Computed properties of Y2Ru3Li (R-3m)

Y2Ru3Li was derived from Y2Ru3Cu (R-3m) by replacing Cu by Li.

How was it computed?
We optimised the atoms and lattice with plane-wave r2SCAN in VASP, keeping the symmetry. For comparison we relaxed it with PBEsol (VASP), the machine-learned potential PET-OMat-S and BEEF-vdW (VASP).

Computing times, on virtual CPUs of a shared Intel Xeon server
Method | k-points | One run
r2SCAN (VASP) | 9×9×9 | not given
PBEsol (VASP) | 9×9×9 | not given
BEEF-vdW (VASP) | 9×9×9 | not given
PET-OMat-S | n/a | under 1 s on 1 CPU
PBEsol+DMFT (w2dynamics) | 10×10×10 | 6.3 min on 8 CPUs
One run is the wall time to compute the 6-atom cell from scratch, at fixed geometry with those k-points, plus any analysis of its bands, orbitals and charges, which differs between methods. DMFT's k-points and times are for primitive cells, which can have fewer atoms, and one run covers its bands and all the iterations of its loop.

BEEF-vdW is a GGA with nonlocal correlation for dispersion forces, fitted with surface chemistry in mind. The density of states is a broadened average over interpolated bands, and can be 20% or more from the value at the Fermi level itself.

What does the calculation predict?
Formation energy (eV/atom): r2SCAN gives −0.203, PBEsol gives −0.152, PET-OMat-S gives −0.187, BEEF-vdW gives −0.205
Volume per atom (Å³): r2SCAN gives 17.66, PBEsol gives 17.13, PET-OMat-S gives 17.86, BEEF-vdW gives 17.94
Bulk modulus (GPa): PET-OMat-S gives 116
Density of states at E_F (states/eV per atom): r2SCAN gives 1.02, PBEsol gives 1.03, BEEF-vdW gives 1.17

It has no band gap in r2SCAN, and the states at the Fermi level are mainly Ru d. Dynamical mean-field theory (PBEsol+DMFT in w2dynamics; U = 4.7 eV and J = 0.62 eV on Ru d) describes the paramagnet at 600 K. Such results depend on U and J. The paramagnet is a Fermi liquid. It has a mass enhancement of 1.3 and no large unscreened d moment.

What is known of its stability?
At 0 K, PET-OMat-S finds no imaginary vibration in a supercell of 48 atoms.

Where are the atoms?
data_Y2Ru3Li
_symmetry_space_group_name_H-M 'R-3m'
_symmetry_Int_Tables_number 166
_cell_length_a 5.253
_cell_length_b 5.253
_cell_length_c 13.298
_cell_angle_alpha 90
_cell_angle_beta 90
_cell_angle_gamma 120
loop_
_atom_site_label
_atom_site_fract_x
_atom_site_fract_y
_atom_site_fract_z
Li1 0 0 0
Y1 0 0 0.3813
Ru1 0 0.5 0.5